Relaxed structures: CeAgGe

The outermost plane of Ce on both faces of a (11-20) film of CeAgGe was replaced by La, Nd or Gd. The film has 24 atoms in its cell. They relaxed, at the in-plane lattice that an earlier step gave it.

A (11-20) film of CeAgGe, about 9 Å thick, spin-polarized, relaxed in PBEsol:
24
Lattice="7.3871 0 0 0 7.7885 0 0 0 19.745" pbc="T T F"
Ag 5.958 1.027 6.393
Ge 1.363 1.475 6.412
Ge 5.056 6.314 6.412
Ag 2.264 6.762 6.393
Ce 3.547 3.73 6.658
Ce 7.24 4.059 6.658
Ce 3.597 0.089 8.7
Ge 5.5 2.59 8.665
Ge 1.807 5.199 8.665
Ce 7.291 7.7 8.7
Ag 1.604 2.561 8.817
Ag 5.298 5.228 8.817
Ag 5.298 1.334 10.928
Ag 1.604 6.455 10.928
Ce 7.291 3.805 11.045
Ce 3.597 3.983 11.045
Ge 1.807 1.305 11.08
Ge 5.5 6.484 11.08
Ce 7.24 0.164 13.087
Ce 3.547 7.624 13.087
Ge 5.056 2.419 13.333
Ge 1.363 5.369 13.333
Ag 2.264 2.867 13.352
Ag 5.958 4.921 13.352

A (11-20) film of CeAgGe, about 9 Å thick, with Nd for the outermost Ce, spin-polarized, relaxed in PBEsol:
24
Lattice="7.3871 0 0 0 7.7885 0 0 0 19.9261" pbc="T T F"
Ag 5.959 1.045 6.514
Ge 1.343 1.438 6.517
Ge 5.037 6.351 6.517
Ag 2.266 6.743 6.514
Nd 3.561 3.701 6.715
Nd 7.255 4.088 6.715
Ce 3.596 0.091 8.805
Ge 5.488 2.578 8.778
Ge 1.795 5.21 8.778
Ce 7.29 7.697 8.805
Ag 1.621 2.576 8.887
Ag 5.314 5.212 8.887
Ag 5.314 1.318 11.039
Ag 1.621 6.471 11.039
Ge 1.795 1.316 11.148
Ce 7.29 3.803 11.121
Ce 3.596 3.985 11.121
Ge 5.488 6.472 11.148
Nd 7.255 0.193 13.211
Nd 3.561 7.595 13.211
Ge 5.037 2.457 13.409
Ag 2.266 2.849 13.412
Ag 5.959 4.939 13.412
Ge 1.343 5.332 13.409

A (11-20) film of CeAgGe, about 9 Å thick, with Gd for the outermost Ce, spin-polarized, relaxed in PBEsol:
24
Lattice="7.3871 0 0 0 7.7885 0 0 0 19.9261" pbc="T T F"
Ag 5.951 1.039 6.49
Ge 1.399 1.495 6.53
Ge 5.092 6.293 6.53
Ag 2.257 6.749 6.49
Gd 3.53 3.781 6.838
Gd 7.224 4.008 6.838
Ce 3.599 0.078 8.778
Ge 5.44 2.58 8.755
Ge 1.746 5.209 8.755
Ce 7.293 7.71 8.778
Ag 1.651 2.574 8.922
Ag 5.344 5.214 8.922
Ag 5.344 1.32 11.004
Ag 1.651 6.469 11.004
Ce 7.293 3.816 11.149
Ce 3.599 3.973 11.149
Ge 1.746 1.314 11.171
Ge 5.44 6.474 11.171
Gd 7.224 0.113 13.088
Gd 3.53 7.675 13.088
Ge 5.092 2.399 13.396
Ag 2.257 2.855 13.436
Ag 5.951 4.933 13.436
Ge 1.399 5.389 13.396
